Relaxed structures: SrHg2InBi

Biaxial strain was applied to SrHg2InBi in the (010) plane. Positive strain is tensile. Indices refer to the conventional cell of the ordered crystal (C2/m). The atoms and the rest of the lattice relaxed, so that the only stress is the imposed one.

SrHg2InBi (C2/m), relaxed in PBEsol (VASP):
{"group": "C2/m", "cell": {"a": 12.453, "b": 5.125, "c": 10.042, "beta": 118.08}, "sites": [["Bi", "4i", 0.1381, 0, 0.0757], ["Hg", "4i", 0.0898, 0.5, 0.8944], ["Hg", "4i", 0.1547, 0, 0.3846], ["In", "4i", 0.0711, 0.5, 0.4205], ["Sr", "4i", 0.1645, 0, 0.7182]]}

SrHg2InBi (C2/m), relaxed in BEEF-vdW (VASP):
{"group": "C2/m", "cell": {"a": 13.084, "b": 5.404, "c": 10.42, "beta": 119.22}, "sites": [["Bi", "4i", 0.1355, 0, 0.0773], ["Hg", "4i", 0.0891, 0.5, 0.8897], ["Hg", "4i", 0.1462, 0, 0.3846], ["In", "4i", 0.0764, 0.5, 0.4312], ["Sr", "4i", 0.1685, 0, 0.7271]]}

SrHg2InBi (C2/m), relaxed in vdW-DF (SIESTA):
{"group": "C2/m", "cell": {"a": 12.986, "b": 5.386, "c": 10.429, "beta": 119.17}, "sites": [["Bi", "4i", 0.1391, 0, 0.0816], ["Hg", "4i", 0.0928, 0.5, 0.8955], ["Hg", "4i", 0.1496, 0, 0.3898], ["In", "4i", 0.0719, 0.5, 0.4221], ["Sr", "4i", 0.1656, 0, 0.7257]]}

SrHg2InBi (C2/m), -1% biaxial strain in the (010) plane, relaxed in r2SCAN (VASP):
{"group": "C2/m", "cell": {"a": 12.677, "b": 5.214, "c": 10.102, "beta": 118.95}, "sites": [["Bi", "4i", 0.1365, 0, 0.08], ["Hg", "4i", 0.0906, 0.5, 0.8947], ["Hg", "4i", 0.1533, 0, 0.3917], ["In", "4i", 0.0714, 0.5, 0.4226], ["Sr", "4i", 0.1627, 0, 0.724]]}

SrHg2InBi (C2/m), -1% biaxial strain in the (010) plane, relaxed in PBEsol (VASP):
{"group": "C2/m", "cell": {"a": 12.328, "b": 5.184, "c": 9.942, "beta": 118.07}, "sites": [["Bi", "4i", 0.1394, 0, 0.0762], ["Hg", "4i", 0.0861, 0.5, 0.8962], ["Hg", "4i", 0.1531, 0, 0.3851], ["In", "4i", 0.0725, 0.5, 0.4212], ["Sr", "4i", 0.1641, 0, 0.7204]]}

SrHg2InBi (C2/m), -1% biaxial strain in the (010) plane, relaxed in BEEF-vdW (VASP):
{"group": "C2/m", "cell": {"a": 12.954, "b": 5.469, "c": 10.311, "beta": 119.25}, "sites": [["Bi", "4i", 0.1367, 0, 0.0767], ["Hg", "4i", 0.0847, 0.5, 0.8886], ["Hg", "4i", 0.143, 0, 0.3829], ["In", "4i", 0.0796, 0.5, 0.4346], ["Sr", "4i", 0.1697, 0, 0.7291]]}

SrHg2InBi (C2/m), -1% biaxial strain in the (010) plane, relaxed in vdW-DF (SIESTA):
{"group": "C2/m", "cell": {"a": 12.855, "b": 5.444, "c": 10.324, "beta": 119.2}, "sites": [["Bi", "4i", 0.1403, 0, 0.0826], ["Hg", "4i", 0.0903, 0.5, 0.8967], ["Hg", "4i", 0.1487, 0, 0.3912], ["In", "4i", 0.0735, 0.5, 0.4232], ["Sr", "4i", 0.1648, 0, 0.7281]]}

SrHg2InBi (C2/m), +1% biaxial strain in the (010) plane, relaxed in r2SCAN (VASP):
{"group": "C2/m", "cell": {"a": 12.933, "b": 5.098, "c": 10.306, "beta": 118.95}, "sites": [["Bi", "4i", 0.1343, 0, 0.0761], ["Hg", "4i", 0.0944, 0.5, 0.8902], ["Hg", "4i", 0.1543, 0, 0.3864], ["In", "4i", 0.069, 0.5, 0.4217], ["Sr", "4i", 0.1662, 0, 0.7188]]}

SrHg2InBi (C2/m), +1% biaxial strain in the (010) plane, relaxed in PBEsol (VASP):
{"group": "C2/m", "cell": {"a": 12.577, "b": 5.062, "c": 10.143, "beta": 118.07}, "sites": [["Bi", "4i", 0.137, 0, 0.0743], ["Hg", "4i", 0.0924, 0.5, 0.8922], ["Hg", "4i", 0.1566, 0, 0.3832], ["In", "4i", 0.0698, 0.5, 0.4199], ["Sr", "4i", 0.1656, 0, 0.7158]]}

SrHg2InBi (C2/m), +1% biaxial strain in the (010) plane, relaxed in BEEF-vdW (VASP):
{"group": "C2/m", "cell": {"a": 13.215, "b": 5.344, "c": 10.519, "beta": 119.25}, "sites": [["Bi", "4i", 0.1343, 0, 0.0754], ["Hg", "4i", 0.092, 0.5, 0.8883], ["Hg", "4i", 0.1475, 0, 0.3825], ["In", "4i", 0.0745, 0.5, 0.4298], ["Sr", "4i", 0.1699, 0, 0.724]]}

SrHg2InBi (C2/m), +1% biaxial strain in the (010) plane, relaxed in vdW-DF (SIESTA):
{"group": "C2/m", "cell": {"a": 13.115, "b": 5.326, "c": 10.532, "beta": 119.2}, "sites": [["Bi", "4i", 0.138, 0, 0.0804], ["Hg", "4i", 0.0955, 0.5, 0.8944], ["Hg", "4i", 0.1505, 0, 0.3877], ["In", "4i", 0.07, 0.5, 0.4209], ["Sr", "4i", 0.1665, 0, 0.7228]]}

SrHg2InBi (C2/m), +2% biaxial strain in the (010) plane, relaxed in r2SCAN (VASP):
{"group": "C2/m", "cell": {"a": 13.061, "b": 5.035, "c": 10.408, "beta": 118.95}, "sites": [["Bi", "4i", 0.1332, 0, 0.0735], ["Hg", "4i", 0.0963, 0.5, 0.8876], ["Hg", "4i", 0.1558, 0, 0.3838], ["In", "4i", 0.0675, 0.5, 0.4212], ["Sr", "4i", 0.1689, 0, 0.7164]]}

SrHg2InBi (C2/m), +2% biaxial strain in the (010) plane, relaxed in PBEsol (VASP):
{"group": "C2/m", "cell": {"a": 12.701, "b": 4.996, "c": 10.244, "beta": 118.07}, "sites": [["Bi", "4i", 0.1358, 0, 0.072], ["Hg", "4i", 0.0947, 0.5, 0.8895], ["Hg", "4i", 0.1589, 0, 0.3813], ["In", "4i", 0.0684, 0.5, 0.4193], ["Sr", "4i", 0.1675, 0, 0.7135]]}

SrHg2InBi (C2/m), +2% biaxial strain in the (010) plane, relaxed in BEEF-vdW (VASP):
{"group": "C2/m", "cell": {"a": 13.346, "b": 5.272, "c": 10.623, "beta": 119.25}, "sites": [["Bi", "4i", 0.1331, 0, 0.0726], ["Hg", "4i", 0.0948, 0.5, 0.8862], ["Hg", "4i", 0.1484, 0, 0.3786], ["In", "4i", 0.0725, 0.5, 0.4286], ["Sr", "4i", 0.1723, 0, 0.7202]]}

SrHg2InBi (C2/m), +2% biaxial strain in the (010) plane, relaxed in vdW-DF (SIESTA):
{"group": "C2/m", "cell": {"a": 13.245, "b": 5.249, "c": 10.637, "beta": 119.2}, "sites": [["Bi", "4i", 0.1368, 0, 0.0774], ["Hg", "4i", 0.0975, 0.5, 0.8914], ["Hg", "4i", 0.1507, 0, 0.3826], ["In", "4i", 0.0687, 0.5, 0.4207], ["Sr", "4i", 0.1693, 0, 0.7186]]}

SrHg2InBi (C2/m), +2% biaxial strain in the (010) plane, other dimensions held, relaxed in r2SCAN (VASP):
{"group": "C2/m", "cell": {"a": 13.061, "b": 5.158, "c": 10.408, "beta": 118.95}, "sites": [["Bi", "4i", 0.1332, 0, 0.0746], ["Hg", "4i", 0.0947, 0.5, 0.8888], ["Hg", "4i", 0.1519, 0, 0.3852], ["In", "4i", 0.0694, 0.5, 0.4222], ["Sr", "4i", 0.168, 0, 0.7199]]}

SrHg2InBi (C2/m), +2% biaxial strain in the (010) plane, other dimensions held, relaxed in PBEsol (VASP):
{"group": "C2/m", "cell": {"a": 12.701, "b": 5.125, "c": 10.244, "beta": 118.07}, "sites": [["Bi", "4i", 0.136, 0, 0.0736], ["Hg", "4i", 0.094, 0.5, 0.892], ["Hg", "4i", 0.1552, 0, 0.3828], ["In", "4i", 0.0699, 0.5, 0.4197], ["Sr", "4i", 0.1667, 0, 0.7166]]}

SrHg2InBi (C2/m), +2% biaxial strain in the (010) plane, other dimensions held, relaxed in BEEF-vdW (VASP):
{"group": "C2/m", "cell": {"a": 13.346, "b": 5.41, "c": 10.623, "beta": 119.25}, "sites": [["Bi", "4i", 0.1332, 0, 0.074], ["Hg", "4i", 0.0921, 0.5, 0.886], ["Hg", "4i", 0.1452, 0, 0.3811], ["In", "4i", 0.0758, 0.5, 0.4317], ["Sr", "4i", 0.1729, 0, 0.7264]]}

SrHg2InBi (C2/m), +2% biaxial strain in the (010) plane, other dimensions held, relaxed in vdW-DF (SIESTA):
{"group": "C2/m", "cell": {"a": 13.245, "b": 5.389, "c": 10.637, "beta": 119.2}, "sites": [["Bi", "4i", 0.1372, 0, 0.0803], ["Hg", "4i", 0.0962, 0.5, 0.8937], ["Hg", "4i", 0.148, 0, 0.3875], ["In", "4i", 0.0705, 0.5, 0.4217], ["Sr", "4i", 0.1676, 0, 0.7252]]}
